Trigonal BaLa2Mn from first principles

BaLa2Mn was derived from BaLa2Co (R3m) by replacing Co by Ru, then replacing Ru by Mn.

Method
Structure relaxed by PBEsol in our DFT code. Relaxed separately: the machine-learned potential MACE-MPA-0 and LDA (VASP).

Computing times, on virtual CPUs of a shared AMD EPYC server
Method | k-points | One run
PBEsol (our DFT code) | 10×10×10 | 99 s on 1 CPU
LDA (VASP) | 10×10×10 | not given
MACE-MPA-0 | n/a | under 1 s on 1 CPU
PBEsol+DMFT (w2dynamics) | 10×10×10 | not given
One run is the wall time to compute the 4-atom cell from scratch, at fixed geometry with those k-points, plus any analysis of its bands, orbitals and charges, which differs between methods. DMFT's k-points and times are for primitive cells, which can have fewer atoms, and one run covers its bands and all the iterations of its loop.

A machine-learned potential finds that this structure, once disturbed, distorts and gains at least 121 meV per atom. The formation energy's elemental references include antiferromagnetic fcc Mn. The density of states is a broadened average over interpolated bands, and can be 20% or more from the value at the Fermi level itself. Bulk BaLa2Mn was computed with parallel spins. At its relaxed geometry under PBEsol, the lower of two antiparallel starts ends within 15 meV per magnetic atom, so the true order is left open.

Structure
The crystal is trigonal (R3m). Its primitive cell in extended XYZ format, in Å:
4
Lattice="-4.0494 0 0 2.0247 -3.5069 0 2.0247 1.169 9.7098" pbc="T T T"
Mn 0 0 4.762
Ba 0 0 0.015
La 0 -2.338 3.277
La 2.025 -1.169 6.327

Stability
At 0 K, PBEsol finds no imaginary vibration at the zone centre, though MACE-MPA-0 finds almost no stiffness against one strain. In PBEsol it is unstable against its elements.

Properties
Property | PBEsol | MACE-MPA-0 | LDA
Formation energy (eV/atom) | 0.359 | 0.283 | n/a
Spin moment per atom (μB) | 0.33 | n/a | 0.00
Volume per atom (Å³) | 34.47 | 38.69 | n/a
Density of states at E_F (states/eV per atom) | 1.44 | n/a | 1.31

It has no band gap in PBEsol, and the states at the Fermi level are mainly La d and Mn d. r2SCAN in our DFT code has no result, as its relaxation didn't settle in 14 steps. The hybrid HSE06 in our DFT code has no result, as it relaxes the crystal to another structure. Dynamical mean-field theory (PBEsol+DMFT in w2dynamics; U = 6 eV and J = 0.76 eV on Mn d; no 4f states) describes the paramagnet at 600 K. Such results depend on U and J. The paramagnet is a metal whose carriers scatter strongly off the large moments of Mn, so no mass enhancement is given. It has unscreened d moments of up to 2.4 μB.